Mg2LaTaO6 (R-3)

This crystal was modelled from Ba2LaTaO6 (R-3) by replacing Ba by Mg.

VASP relaxed the cell in PBE, with PBE PAW potentials (O, Mg, La, Ta_pv), a 520 eV cutoff, Gaussian smearing of 0.02 eV. That geometry also served for the hybrid HSE06@PBE (GPAW). A copy was also relaxed with the machine-learned potential MACE-MPA-0+D3(BJ).

Computing times, on virtual CPUs of a shared server
Method | k-points | One run
PBE (VASP) | 6×6×6 | not given
r2SCAN (Quantum ESPRESSO) | 6×6×6 | 9.8 min on 8 CPUs
HSE06@PBE (GPAW) | 3×3×3 | not given
MACE-MPA-0+D3(BJ) | n/a | under 1 s on 1 CPU
One run is the wall time to compute the 10-atom cell from scratch, at fixed geometry with those k-points, plus any analysis of its bands, orbitals and charges, which differs between methods.

{"space_group": "R-3 (No. 148, hexagonal axes)", "abc_angstrom": [5.614, 5.614, 14.428], "angles": [90, 90, 120], "sites": [["O", "18f", 0.0623, 0.3717, 0.2523], ["Mg", "6c", 0, 0, 0.2963], ["La", "3a", 0, 0, 0], ["Ta", "3b", 0, 0, 0.5]]}

La has 6 O at 2.42 Å; Mg has 6 O at 2.04 to 2.33 Å; Ta has 6 O at 2.02 Å.

Band gap (eV): PBE gives 4.27, HSE06@PBE gives 6.12
Formation energy (eV/atom): PBE gives −2.920, MACE-MPA-0+D3(BJ) gives −3.117
Volume per atom (Å³): PBE gives 13.13, MACE-MPA-0+D3(BJ) gives 12.93
Bulk modulus (GPa): MACE-MPA-0+D3(BJ) gives 151

In PBE the valence edge is mainly O p; the conduction edge is mainly Ta d.

At 0 K, MACE-MPA-0+D3(BJ) finds it unstable, with imaginary vibration in a supercell of 80 atoms (down to 27i cm⁻¹).